Computed properties of Mg3Ag2Zn (Cmmm)

Mg3Ag2Zn was built from Mg3Au2Zn (Cmmm) by replacing Au by Ag.

r2SCAN: meta-GGA DFT (our DFT code), gave the structure
PBEsol: plane-wave DFT (our DFT code), relaxed for itself

Computing times, on virtual CPUs of a shared AMD EPYC server
Method | k-points | One run
r2SCAN (our DFT code) | 9×9×12 | 80 s on 1 CPU
PBEsol (our DFT code) | 9×9×12 | 43 s on 1 CPU
r2SCAN+SOC (our DFT code) | 9×9×12 | 2 min on 2 CPUs
MS-PBEl (VASP) | 9×9×12 | not given
HSE06 (our DFT code) | 7×7×10 | 57 s on 6 CPUs
One run is the wall time to compute the 6-atom cell from scratch, at fixed geometry with those k-points, plus any analysis of its bands, orbitals and charges, which differs between methods.

The plasma energy is the unscreened one, from the bands' slopes on the Fermi surface, which was sampled on a fine grid of its own, and not on the k-mesh. It is not the plasmon's energy, which is shifted by transitions between bands. Among metals that have been measured, Drude fits to optical data mostly come within 10% of such values for simple and noble metals. They are up to about 40% lower for transition metals and their compounds, and lower still for strongly correlated ones. The mean over directions is a root mean square. The product ρλ of resistivity and mean free path follows from the Fermi surface alone, which was sampled on a fine grid of its own, and not on the k-mesh. It assumes one mean free path λ for all electrons, and gives neither ρ nor λ by itself. The smaller it is, the less resistivity a thin film's or wire's surfaces add. As a guide to real films it is rough: among metals that have been measured, fits to resistivity against thickness match it for some, and are larger for most, at times tenfold. The mean over directions is a harmonic one.

The crystal is orthorhombic (Cmmm). Its primitive cell in extended XYZ format, in Å:
6
Lattice="2.3354 -7.0076 0 2.3354 7.0076 0 0 0 3.2602" pbc="T T T"
Mg 0 0 0
Mg 2.335 -2.325 0
Mg 2.335 2.325 0
Zn 2.335 0 1.63
Ag 2.335 -4.677 1.63
Ag 2.335 4.677 1.63

At 0 K, PBEsol finds no imaginary vibration in a supercell of 216 atoms.

Method | Formation energy (eV/atom) | Volume per atom (Å³) | Drude plasma energy (mean over directions), in eV | Resistivity times mean free path, ρλ (mean over directions), in 10⁻¹⁶ Ω m²
r2SCAN | −0.167 | 17.78 | 7.85 | 10.30
PBEsol | −0.190 | 17.52 | 7.73 | 10.24

It has no band gap in r2SCAN. It has none in HSE06 either.